Relaxed structures from a DFT study of Mg on In's site in In2O3 (Ia-3)

They can include metastable forms and reference structures, such as a clean host or a free molecule. Learned potentials proposed many of the starting structures, and made any amorphous part.

A periodic cell (In31MgO48, charge -1), relaxed in r2SCAN:
80
Lattice="0 0 -10.1568 0 10.1568 0 10.1568 0 0" pbc="T T T"
In 7.636 7.298 -10.154
In 7.663 2.151 -10.141
O 3.666 1.344 -9.189
O 6.51 3.723 -9.195
O 1.43 6.424 -9.202
O 8.762 8.829 -9.235
O 9.233 1.392 -8.832
O 0.969 3.668 -8.815
O 6.052 6.5 -8.818
O 4.107 8.727 -8.826
O 1.325 9.234 -8.768
O 6.423 0.957 -8.728
O 3.734 4.106 -8.737
O 8.822 6.047 -8.73
In 5.084 2.532 -7.969
In 0.016 7.663 -8.009
In 8.004 10.139 -7.666
In 2.189 5.085 -7.627
In 7.279 5.074 -7.628
In 2.858 10.152 -7.641
In 10.151 2.519 -7.301
In 5.082 7.625 -7.282
O 1.343 0.97 -6.491
O 8.814 4.103 -6.503
O 3.737 6.047 -6.507
O 6.432 9.192 -6.514
O 4.105 1.421 -6.424
O 6.046 3.652 -6.421
O 0.963 6.511 -6.436
O 9.199 8.726 -6.426
O 8.727 1.333 -6.05
O 1.421 3.735 -6.053
O 3.655 8.815 -6.056
O 6.503 6.418 -6.05
In 5.077 0 -5.081
In 10.156 -0.001 -5.081
In 2.531 2.19 -5.074
In 7.624 2.876 -5.077
In 5.077 5.078 -5.081
In 10.155 5.079 -5.081
In 2.53 7.28 -5.085
In 7.623 7.966 -5.088
O 6.5 1.341 -4.106
O 3.651 3.738 -4.112
O 8.733 6.421 -4.109
O 1.428 8.823 -4.112
O 0.956 1.431 -3.735
O 9.191 3.645 -3.726
O 6.417 4.109 -3.655
O 1.34 6.053 -3.659
O 4.108 6.504 -3.741
O 6.049 8.734 -3.738
O 8.811 9.186 -3.67
O 3.722 0.964 -3.648
In 5.072 2.531 -2.879
In 0.004 7.638 -2.862
In 2.149 0.017 -2.495
In 7.297 0.004 -2.521
In 2.875 5.082 -2.535
In 7.966 5.072 -2.535
In 10.138 2.493 -2.154
In 5.071 7.624 -2.192
O 8.829 0.924 -1.395
O 1.333 4.109 -1.432
O 6.42 6.05 -1.424
O 3.733 9.2 -1.434
O 6.047 1.429 -1.336
O 4.102 3.655 -1.343
O 9.185 6.489 -1.347
O 0.924 8.763 -1.331
O 8.725 3.733 -0.96
O 3.644 6.432 -0.968
O 6.488 8.812 -0.973
O 1.391 1.326 -0.925
Mg 0.001 0.002 0
In 5.077 0 -0.003
In 2.517 2.858 -0.008
In 5.077 5.078 -0.003
In 10.155 5.078 -0.003
In 2.492 8.005 -0.021

A periodic cell (In31MgO48, charge +1), relaxed in r2SCAN:
80
Lattice="0 0 -10.1568 0 10.1568 0 10.1568 0 0" pbc="T T T"
In 5.103 0.024 -10.153
In 0.013 5.056 -10.15
In 2.564 2.896 -10.131
In 5.121 5.072 -10.145
In 7.646 7.322 -10.141
In 7.627 2.223 -10.021
In 2.709 7.886 -9.977
Mg 0.076 0.101 -9.919
O 3.701 1.347 -9.19
O 1.447 6.413 -9.194
O 8.779 8.852 -9.208
O 6.514 3.757 -9.147
O 1.4 9.179 -8.856
O 9.208 1.43 -8.847
O 0.979 3.667 -8.796
O 8.83 6.033 -8.758
O 6.062 6.52 -8.808
O 4.2 8.765 -8.767
O 6.424 0.976 -8.7
O 3.752 4.122 -8.716
In 0.015 7.635 -8.006
In 5.077 2.549 -7.924
In 2.889 0.006 -7.629
In 2.198 5.07 -7.587
In 7.29 5.093 -7.601
In 7.983 10.13 -7.633
In 10.153 2.541 -7.273
In 5.085 7.601 -7.235
O 1.342 0.947 -6.517
O 8.821 4.111 -6.492
O 3.732 6.048 -6.478
O 6.414 9.186 -6.506
O 4.102 1.417 -6.404
O 6.057 3.648 -6.401
O 0.97 6.517 -6.42
O 9.224 8.717 -6.448
O 8.739 1.337 -6.066
O 1.427 3.726 -6.032
O 6.489 6.394 -6.043
O 3.612 8.815 -6.033
In 2.557 2.195 -5.077
In 7.631 2.868 -5.075
In 0.004 5.072 -5.073
In 5.074 5.059 -5.065
In 7.594 7.937 -5.142
In 5.062 10.145 -5.074
In 0.003 10.152 -5.093
In 2.52 7.277 -5.043
O 6.505 1.321 -4.106
O 3.663 3.721 -4.089
O 8.689 6.389 -4.125
O 1.411 8.808 -3.956
O 0.982 1.443 -3.765
O 8.72 9.172 -3.817
O 9.209 3.631 -3.714
O 4.093 6.48 -3.721
O 5.992 8.69 -3.749
O 3.758 0.967 -3.597
O 6.434 4.096 -3.646
O 1.312 6.063 -3.625
In 10.03 7.639 -2.957
In 5.124 2.533 -2.865
In 7.254 10.077 -2.598
In 2.15 0.108 -2.485
In 7.976 5.046 -2.534
In 2.886 5.066 -2.537
In 0.086 2.534 -2.188
In 5.058 7.592 -2.195
O 9.161 0.497 -1.597
O 0.013 9.511 -1.633
O 1.366 4.121 -1.409
O 6.471 6.051 -1.408
O 3.569 9.146 -1.361
O 6.252 1.414 -1.334
O 4.156 3.634 -1.325
O 9.252 6.511 -1.346
O 8.765 3.604 -0.982
O 6.442 8.813 -0.987
O 1.422 1.366 -0.873
O 3.685 6.397 -0.949

A periodic cell (In31MgO48, atomic moments summing to 0.9 μB), relaxed in r2SCAN:
80
Lattice="0 0 -10.1568 0 10.1568 0 10.1568 0 0" pbc="T T T"
In 7.656 2.161 -10.143
O 3.666 1.339 -9.192
O 6.514 3.726 -9.193
O 1.428 6.424 -9.2
O 8.768 8.835 -9.236
O 9.234 1.386 -8.839
O 0.967 3.664 -8.819
O 6.051 6.502 -8.818
O 4.099 8.726 -8.824
O 1.321 9.229 -8.771
O 6.426 0.959 -8.732
O 3.735 4.104 -8.738
O 8.82 6.058 -8.73
In 5.083 2.533 -7.966
In 0.016 7.653 -7.998
In 7.995 10.14 -7.657
In 2.193 5.082 -7.626
In 7.278 5.077 -7.624
In 2.862 10.154 -7.635
In 10.155 2.523 -7.299
In 5.078 7.62 -7.28
O 1.342 0.965 -6.494
O 8.816 4.105 -6.506
O 3.737 6.046 -6.506
O 6.43 9.189 -6.516
O 4.105 1.42 -6.424
O 6.048 3.652 -6.422
O 0.966 6.512 -6.432
O 9.197 8.728 -6.43
O 8.728 1.335 -6.061
O 1.421 3.734 -6.054
O 6.503 6.418 -6.05
O 3.654 8.815 -6.052
In 2.534 2.192 -5.076
In 7.622 2.878 -5.081
In 0 5.077 -5.081
In 5.079 5.077 -5.081
In 2.535 7.276 -5.081
In 7.623 7.962 -5.085
In 0.001 10.155 -5.081
In 5.079 10.156 -5.081
O 6.504 1.339 -4.108
O 3.653 3.736 -4.112
O 8.735 6.42 -4.108
O 1.43 8.819 -4.102
O 0.961 1.426 -3.734
O 9.191 3.641 -3.73
O 6.42 4.107 -3.656
O 1.341 6.049 -3.656
O 4.109 6.502 -3.74
O 6.052 8.735 -3.738
O 8.816 9.188 -3.669
O 3.727 0.965 -3.646
In 5.079 2.534 -2.882
In 0.001 7.631 -2.864
In 2.162 0.015 -2.505
In 7.297 0 -2.526
In 2.879 5.076 -2.538
In 7.964 5.073 -2.537
In 10.142 2.5 -2.165
In 5.074 7.621 -2.196
O 8.837 0.922 -1.39
O 1.336 4.097 -1.433
O 6.421 6.05 -1.424
O 3.732 9.196 -1.431
O 6.058 1.429 -1.339
O 4.106 3.652 -1.343
O 9.19 6.49 -1.344
O 0.926 8.766 -1.325
O 8.73 3.729 -0.963
O 3.644 6.428 -0.97
O 6.492 8.815 -0.969
O 1.388 1.318 -0.926
Mg 10.155 0.001 -0.004
In 2.523 2.86 -0.004
In 0 5.077 -0.003
In 5.079 5.077 -0.003
In 7.632 7.294 -0.002
In 2.502 7.993 -0.019
In 5.079 10.156 -0.003

A periodic cell (In31MgO48, charge +2, atomic moments summing to 0.9 μB), relaxed in r2SCAN:
80
Lattice="0 0 -10.1568 0 10.1568 0 10.1568 0 0" pbc="T T T"
Mg 9.855 0.231 -10.11
In 2.855 7.71 -10.082
O 1.24 9.137 -10.105
O 3.619 1.319 -9.213
O 6.508 3.73 -9.209
O 1.419 6.501 -9.173
O 8.74 8.851 -9.21
O 6.008 6.512 -8.858
O 6.38 0.958 -8.756
O 9.118 1.498 -8.82
O 0.973 3.681 -8.843
O 3.736 4.11 -8.774
O 8.79 6.031 -8.795
O 4.077 8.753 -8.769
O 1.135 9.437 -8.701
In 5.08 2.548 -7.988
In 10.038 7.569 -7.963
In 7.259 5.072 -7.651
In 2.953 0.049 -7.58
In 7.958 0.03 -7.637
In 2.205 5.063 -7.62
In 10.142 2.533 -7.308
In 5.092 7.604 -7.257
O 1.346 0.911 -6.512
O 6.045 3.654 -6.451
O 8.809 4.109 -6.547
O 3.726 6.059 -6.524
O 6.421 9.187 -6.534
O 4.135 1.445 -6.427
O 0.962 6.522 -6.435
O 9.212 8.744 -6.412
O 1.422 3.708 -6.089
O 6.509 6.413 -6.081
O 8.756 1.334 -6.043
O 3.626 8.826 -6.019
In 5.113 0.008 -5.102
In 2.552 2.199 -5.112
In 7.616 2.882 -5.119
In 10.149 5.04 -5.137
In 5.082 5.069 -5.118
In 2.539 7.271 -5.064
In 7.608 7.96 -5.119
In 10.153 0.01 -5.045
O 3.667 3.721 -4.16
O 8.695 6.374 -4.175
O 6.529 1.336 -4.132
O 1.428 8.793 -3.851
O 9.191 3.639 -3.77
O 4.105 6.477 -3.77
O 6.064 8.73 -3.771
O 3.781 0.98 -3.684
O 1.003 1.432 -3.74
O 6.421 4.114 -3.688
O 1.333 6.001 -3.696
O 8.825 9.158 -3.651
In 10.085 7.518 -3.025
In 5.115 2.547 -2.923
In 7.266 0.001 -2.552
In 2.88 4.999 -2.606
In 7.965 5.061 -2.578
In 2.297 0.117 -2.531
In 5.12 7.575 -2.275
In 10.1 2.512 -2.224
O 1.33 4.051 -1.456
O 8.787 0.967 -1.445
O 6.02 1.412 -1.365
O 4.095 3.592 -1.375
O 6.486 6.053 -1.446
O 9.293 6.6 -1.355
O 3.657 9.083 -1.435
O 3.732 6.295 -1.064
O 1.351 1.246 -0.957
O 8.72 3.764 -1.003
O 6.442 8.81 -0.996
In 5.14 5.003 -0.062
In 5.061 0.009 -0.031
In 7.585 2.205 -0.031
In 2.522 2.865 -0.014
In 0 5.069 -0.028
In 7.608 7.32 -0.011

A periodic cell (In31MgO48, charge -1), relaxed in r2SCAN:
80
Lattice="0 0 -10.1568 0 10.1568 0 10.1568 0 0" pbc="T T T"
In 7.613 2.19 -10.155
In 0.002 5.079 -10.154
In 5.071 5.082 -10.153
In 7.614 7.281 -10.15
In 0.035 0.004 -10.124
In 5.046 0.009 -10.127
In 2.548 2.863 -10.145
In 2.556 7.999 -10.11
O 3.623 1.332 -9.167
O 6.492 3.733 -9.189
O 1.43 6.418 -9.194
O 8.732 8.822 -9.193
O 9.188 1.431 -8.815
O 0.964 3.653 -8.817
O 6.044 6.505 -8.813
O 4.103 8.764 -8.8
O 6.429 0.972 -8.735
O 3.734 4.12 -8.733
O 8.82 6.057 -8.729
O 1.372 9.217 -8.702
In 5.045 2.51 -7.956
In 0.035 7.65 -7.972
In 7.961 -0.001 -7.619
In 2.189 5.077 -7.619
In 7.27 5.077 -7.62
Mg 2.875 10.153 -7.62
In 0.036 2.505 -7.267
In 5.045 7.646 -7.284
O 1.373 0.938 -6.539
O 8.82 4.099 -6.51
O 3.735 6.036 -6.507
O 6.428 9.183 -6.505
O 4.106 1.394 -6.439
O 6.044 3.65 -6.427
O 0.965 6.502 -6.423
O 9.187 8.724 -6.425
O 6.492 6.422 -6.051
O 3.622 8.825 -6.074
O 8.734 1.333 -6.047
O 1.43 3.736 -6.045
In 2.557 2.155 -5.13
In 7.614 2.874 -5.089
In 0.002 5.075 -5.086
In 5.071 5.072 -5.087
In 2.548 7.294 -5.096
In 7.613 7.966 -5.085
In 5.045 10.148 -5.114
In 0.036 10.151 -5.116
O 6.495 1.336 -4.119
O 3.646 3.725 -4.12
O 8.729 6.42 -4.113
O 1.421 8.81 -4.099
O 3.735 0.96 -3.652
O 0.971 1.426 -3.75
O 9.184 3.653 -3.739
O 6.418 4.107 -3.658
O 1.342 6.049 -3.661
O 4.111 6.498 -3.736
O 6.039 8.733 -3.741
O 8.818 9.195 -3.666
In 5.069 2.529 -2.892
In 0.001 7.623 -2.883
In 2.19 -0.001 -2.542
In 7.268 0 -2.541
In 2.881 5.078 -2.541
In 7.959 5.078 -2.542
In 0 2.531 -2.201
In 5.069 7.627 -2.191
O 8.818 0.96 -1.417
O 1.342 4.106 -1.423
O 6.419 6.049 -1.426
O 3.734 9.195 -1.431
O 6.04 1.423 -1.342
O 4.11 3.658 -1.347
O 9.184 6.503 -1.344
O 0.97 8.729 -1.334
O 1.421 1.345 -0.984
O 8.73 3.735 -0.971
O 3.647 6.431 -0.963
O 6.495 8.82 -0.964

A periodic cell (In31MgO48, charge +1), relaxed in r2SCAN:
80
Lattice="0 0 -10.1568 0 10.1568 0 10.1568 0 0" pbc="T T T"
In 5.054 0.01 -10.147
In 7.628 7.287 -10.144
O 3.635 1.325 -9.169
O 6.493 3.734 -9.176
O 8.807 8.818 -9.177
O 1.411 6.576 -9.143
O 9.132 1.456 -8.85
O 0.974 3.708 -8.833
O 6.037 6.526 -8.818
O 3.999 8.75 -8.818
O 6.404 0.965 -8.725
O 3.732 4.125 -8.739
O 8.811 6.041 -8.728
O 1.165 9.64 -8.186
In 5.039 2.525 -7.951
In 10.102 7.59 -7.88
Mg 3.113 0 -7.618
In 7.947 0 -7.618
In 2.205 5.078 -7.618
In 7.254 5.078 -7.618
In 10.101 2.567 -7.356
In 5.039 7.632 -7.286
O 1.164 0.518 -7.052
O 8.811 4.115 -6.508
O 3.732 6.031 -6.497
O 6.404 9.191 -6.511
O 4 1.407 -6.419
O 6.037 3.63 -6.417
O 0.974 6.447 -6.403
O 9.132 8.701 -6.387
O 8.808 1.338 -6.059
O 1.412 3.58 -6.094
O 6.494 6.423 -6.06
O 3.636 8.832 -6.067
In 7.628 2.869 -5.091
In 0.01 5.047 -5.07
In 5.105 5.092 -5.078
In 2.565 7.287 -5.08
In 7.591 7.939 -5.055
In 5.054 10.146 -5.089
In 10.132 10.091 -5.08
In 2.639 2.241 -5.024
O 6.51 1.332 -4.136
O 3.691 3.77 -4.095
O 8.748 6.409 -4.102
O 1.422 8.809 -4.067
O 1.008 1.405 -3.868
O 9.208 3.634 -3.75
O 6.45 4.111 -3.662
O 1.356 6.04 -3.658
O 4.129 6.511 -3.736
O 6.053 8.74 -3.736
O 3.764 0.985 -3.622
O 8.824 9.165 -3.621
In 5.124 2.552 -2.875
In 0.017 7.611 -2.855
In 2.219 0 -2.54
In 7.271 0 -2.54
In 2.901 5.078 -2.54
In 7.981 5.078 -2.54
In 0.016 2.545 -2.226
In 5.125 7.604 -2.204
O 8.824 0.99 -1.458
O 3.764 9.171 -1.458
O 1.356 4.115 -1.422
O 6.45 6.045 -1.418
O 6.053 1.415 -1.343
O 4.128 3.646 -1.343
O 9.208 6.523 -1.33
O 1.007 8.751 -1.212
O 1.422 1.347 -1.012
O 8.749 3.748 -0.978
O 3.691 6.386 -0.985
O 6.511 8.824 -0.943
In 2.639 7.914 -0.055
In 10.132 0.065 0
In 7.591 2.218 -0.025
In 2.564 2.869 0.001
In 0.01 5.108 -0.009
In 5.104 5.065 -0.001

A periodic cell (In31MgO48, charge +3), relaxed in r2SCAN:
80
Lattice="0 0 -10.1568 0 10.1568 0 10.1568 0 0" pbc="T T T"
In 0.004 0.016 -10.153
In 2.564 7.988 -10.104
O 3.677 1.378 -9.246
O 6.508 3.74 -9.214
O 1.426 6.468 -9.165
O 8.737 8.829 -9.172
O 6.084 6.489 -8.88
O 9.187 1.441 -8.828
O 0.992 3.689 -8.849
O 6.444 0.985 -8.728
O 3.749 4.157 -8.734
O 8.837 6.059 -8.735
O 4.112 8.781 -8.749
O 1.366 9.306 -8.69
In 5.068 2.556 -7.985
Mg 3.007 0.077 -7.882
In 0.019 7.655 -7.945
In 7.275 5.086 -7.656
In 2.215 5.105 -7.629
In 7.962 10.154 -7.611
In 10.028 2.691 -7.389
In 5.151 7.597 -7.394
O 4.061 1.412 -6.5
O 8.779 4.145 -6.498
O 3.72 6.244 -6.507
O 6.314 9.191 -6.511
O 6.038 3.671 -6.441
O 0.944 6.438 -6.41
O 9.137 8.724 -6.391
O 8.917 1.342 -6.073
O 1.405 3.564 -6.127
O 6.496 6.43 -6.095
O 1.936 10.139 -6.14
O 3.037 9.187 -5.986
In 5.085 0.101 -5.116
In 2.618 2.185 -5.07
In 7.628 2.885 -5.103
In 10.146 5.038 -5.067
In 5.077 5.124 -5.098
In 7.567 7.935 -5.051
In 2.436 7.24 -5.028
In 10.112 10.051 -4.978
O 6.541 1.357 -4.152
O 3.661 3.775 -4.146
O 8.715 6.396 -4.099
O 1.374 8.731 -3.942
O 0.993 1.396 -3.829
O 4.073 6.541 -3.759
O 5.969 8.774 -3.782
O 9.184 3.622 -3.748
O 6.419 4.125 -3.692
O 3.768 0.984 -3.645
O 1.301 5.98 -3.639
O 8.761 9.128 -3.605
In 5.107 2.575 -2.895
In 10.127 7.572 -2.812
In 7.253 0.011 -2.544
In 2.887 5.089 -2.541
In 7.942 5.058 -2.54
In 2.222 10.151 -2.518
In 0.014 2.533 -2.225
In 5.063 7.639 -2.205
O 6.414 6.068 -1.459
O 8.828 0.971 -1.445
O 6.061 1.443 -1.364
O 4.113 3.676 -1.369
O 1.347 4.109 -1.434
O 3.742 9.198 -1.387
O 9.171 6.479 -1.327
O 0.971 8.717 -1.274
O 1.424 1.353 -1.017
O 8.756 3.738 -0.981
O 3.65 6.442 -0.966
O 6.499 8.826 -0.984
In 5.1 0.023 -0.003
In 7.622 2.205 -0.03
In 2.558 2.892 -0.029
In 0.021 5.104 -0.012
In 5.089 5.08 -0.042
In 7.636 7.297 -0.022

A periodic cell (In31MgO48, atomic moments summing to 0.9 μB), relaxed in r2SCAN:
80
Lattice="0 0 -10.1568 0 10.1568 0 10.1568 0 0" pbc="T T T"
In 7.62 7.281 -10.155
In 0.026 0.007 -10.134
In 5.059 0.012 -10.132
In 2.542 2.871 -10.147
In 2.549 7.991 -10.121
O 3.625 1.329 -9.154
O 6.493 3.734 -9.185
O 1.427 6.427 -9.191
O 8.737 8.822 -9.192
O 9.187 1.428 -8.818
O 0.965 3.659 -8.817
O 6.042 6.508 -8.815
O 4.092 8.773 -8.793
O 6.424 0.975 -8.732
O 3.737 4.11 -8.729
O 8.816 6.056 -8.731
O 1.371 9.223 -8.694
In 5.057 2.518 -7.951
In 0.024 7.641 -7.965
Mg 2.873 0.001 -7.62
In 7.963 0 -7.62
In 2.19 5.077 -7.62
In 7.274 5.077 -7.619
In 0.025 2.512 -7.275
In 5.057 7.637 -7.288
O 1.372 0.933 -6.547
O 8.817 4.099 -6.508
O 3.737 6.046 -6.512
O 6.424 9.179 -6.509
O 4.096 1.386 -6.446
O 6.04 3.647 -6.424
O 0.964 6.495 -6.423
O 9.186 8.726 -6.424
O 6.492 6.421 -6.054
O 3.621 8.828 -6.088
O 8.737 1.333 -6.048
O 1.427 3.728 -6.048
In 2.551 2.163 -5.12
In 7.619 2.872 -5.084
In -0.001 5.074 -5.082
In 5.071 5.076 -5.083
In 2.542 7.282 -5.094
In 7.616 7.962 -5.082
In 0.027 10.15 -5.108
In 5.06 10.147 -5.109
O 6.495 1.334 -4.118
O 3.646 3.725 -4.122
O 8.728 6.418 -4.113
O 1.431 8.812 -4.103
O 0.975 1.424 -3.751
O 3.739 0.957 -3.661
O 9.184 3.651 -3.738
O 6.418 4.106 -3.661
O 1.34 6.048 -3.66
O 4.108 6.499 -3.737
O 6.038 8.734 -3.742
O 8.82 9.19 -3.661
In 5.071 2.532 -2.891
In 0.002 7.619 -2.882
In 2.195 0.001 -2.541
In 2.877 5.077 -2.542
In 7.957 5.078 -2.542
In 7.273 10.156 -2.542
In 0.001 2.534 -2.202
In 5.071 7.623 -2.192
O 8.818 0.964 -1.421
O 1.34 4.106 -1.423
O 6.418 6.051 -1.422
O 3.737 9.198 -1.418
O 6.04 1.421 -1.341
O 4.108 3.657 -1.347
O 9.186 6.503 -1.345
O 0.975 8.73 -1.332
O 1.429 1.343 -0.981
O 8.729 3.738 -0.971
O 3.646 6.432 -0.961
O 6.493 8.82 -0.962
In 7.618 2.193 0
In 0 5.08 0
In 5.072 5.079 0

A periodic cell (In31MgO48, charge +2, atomic moments summing to 0.9 μB), relaxed in r2SCAN:
80
Lattice="0 0 -10.1568 0 10.1568 0 10.1568 0 0" pbc="T T T"
In 5.066 0.008 -10.152
In 10.13 0.062 -10.153
In 2.554 2.871 -10.155
In 7.635 7.286 -10.147
O 3.64 1.323 -9.161
O 6.495 3.733 -9.172
O 8.804 8.817 -9.178
O 1.413 6.576 -9.14
O 9.129 1.457 -8.85
O 0.974 3.709 -8.833
O 6.033 6.521 -8.821
O 3.998 8.761 -8.814
O 6.4 0.966 -8.72
O 3.736 4.11 -8.732
O 8.81 6.043 -8.729
O 1.16 9.641 -8.185
In 5.05 2.525 -7.938
In 10.101 7.593 -7.881
Mg 3.096 0.001 -7.619
In 7.956 0 -7.618
In 2.203 5.077 -7.619
In 7.263 5.081 -7.616
In 10.101 2.564 -7.355
In 5.048 7.628 -7.297
O 1.16 0.516 -7.053
O 8.809 4.114 -6.506
O 3.736 6.043 -6.507
O 6.399 9.187 -6.518
O 3.999 1.395 -6.423
O 6.035 3.636 -6.416
O 0.974 6.446 -6.404
O 9.127 8.7 -6.385
O 8.805 1.339 -6.059
O 1.413 3.58 -6.096
O 6.492 6.424 -6.063
O 3.639 8.834 -6.077
In 7.635 2.869 -5.088
In 0.01 5.045 -5.072
In 5.101 5.097 -5.074
In 2.554 7.281 -5.083
In 7.596 7.935 -5.054
In 10.13 10.095 -5.084
In 5.068 10.151 -5.084
In 2.631 2.245 -5.02
O 6.513 1.333 -4.131
O 3.691 3.773 -4.095
O 8.751 6.41 -4.103
O 1.427 8.81 -4.076
O 1.007 1.402 -3.863
O 9.208 3.637 -3.746
O 6.448 4.111 -3.666
O 1.354 6.039 -3.656
O 4.121 6.517 -3.741
O 6.054 8.739 -3.738
O 3.768 0.983 -3.629
O 8.827 9.163 -3.62
In 5.122 2.554 -2.876
In 0.02 7.612 -2.853
In 2.221 0.001 -2.54
In 7.277 -0.001 -2.54
In 2.898 5.079 -2.54
In 7.979 5.08 -2.542
In 0.016 2.542 -2.229
In 5.122 7.603 -2.204
O 8.825 0.993 -1.458
O 1.353 4.114 -1.424
O 6.449 6.046 -1.415
O 3.766 9.174 -1.45
O 6.055 1.415 -1.341
O 4.119 3.64 -1.34
O 9.21 6.519 -1.332
O 1.007 8.754 -1.218
O 1.424 1.346 -1.006
O 8.749 3.75 -0.975
O 3.691 6.385 -0.986
O 6.51 8.823 -0.946
In 2.63 7.911 -0.06
In 7.598 2.217 -0.023
In 0.012 5.113 -0.005
In 5.101 5.061 -0.007

A periodic cell (In31MgO48, charge +2, atomic moments summing to 0.9 μB), relaxed in r2SCAN:
80
Lattice="0 0 -10.1568 0 10.1568 0 10.1568 0 0" pbc="T T T"
In 2.567 7.988 -10.113
O 3.696 1.393 -9.266
O 6.501 3.74 -9.208
O 1.423 6.485 -9.158
O 8.739 8.835 -9.169
O 6.076 6.498 -8.878
O 9.19 1.451 -8.831
O 0.982 3.697 -8.847
O 4.114 8.775 -8.758
O 6.441 0.981 -8.721
O 3.744 4.161 -8.726
O 8.83 6.056 -8.725
O 1.354 9.336 -8.665
In 5.064 2.56 -7.98
Mg 3.045 0.098 -7.92
In 0.003 7.647 -7.945
In 7.262 5.082 -7.661
In 7.962 0 -7.618
In 2.212 5.112 -7.638
In 10.027 2.694 -7.386
In 5.142 7.594 -7.391
O 4.017 1.411 -6.488
O 8.774 4.139 -6.499
O 3.718 6.239 -6.506
O 6.298 9.197 -6.512
O 6.03 3.662 -6.427
O 0.935 6.429 -6.406
O 9.124 8.72 -6.386
O 1.919 9.966 -6.255
O 8.927 1.338 -6.076
O 1.403 3.562 -6.128
O 6.492 6.432 -6.093
O 3.038 9.112 -6.015
In 5.106 0.124 -5.116
In 2.623 2.228 -5.051
In 7.633 2.891 -5.095
In 10.132 5.042 -5.058
In 5.087 5.127 -5.088
In 2.432 7.196 -5.008
In 7.558 7.932 -5.04
In 10.098 10.049 -4.969
O 6.555 1.361 -4.151
O 3.667 3.793 -4.133
O 8.71 6.399 -4.098
O 1.376 8.727 -3.957
O 1.014 1.383 -3.863
O 9.191 3.619 -3.752
O 4.077 6.543 -3.752
O 5.967 8.783 -3.779
O 3.774 0.99 -3.658
O 6.425 4.128 -3.681
O 1.297 5.968 -3.63
O 8.76 9.132 -3.602
In 5.115 2.586 -2.884
In 10.133 7.577 -2.807
In 7.26 0.013 -2.533
In 2.89 5.096 -2.517
In 7.95 5.065 -2.532
In 2.223 10.145 -2.52
In 0.019 2.536 -2.225
In 5.068 7.639 -2.197
O 6.415 6.07 -1.46
O 8.834 0.974 -1.447
O 6.066 1.445 -1.368
O 4.121 3.676 -1.362
O 1.348 4.114 -1.428
O 3.748 9.206 -1.393
O 9.175 6.495 -1.319
O 0.976 8.724 -1.257
O 1.432 1.355 -1.033
O 8.748 3.743 -0.985
O 3.653 6.444 -0.961
O 6.51 8.83 -0.98
In 0.003 0.025 -0.006
In 5.11 0.026 -0.011
In 7.62 2.214 -0.031
In 2.554 2.9 -0.034
In 0.012 5.106 -0.014
In 5.092 5.084 -0.038
In 7.636 7.294 -0.017
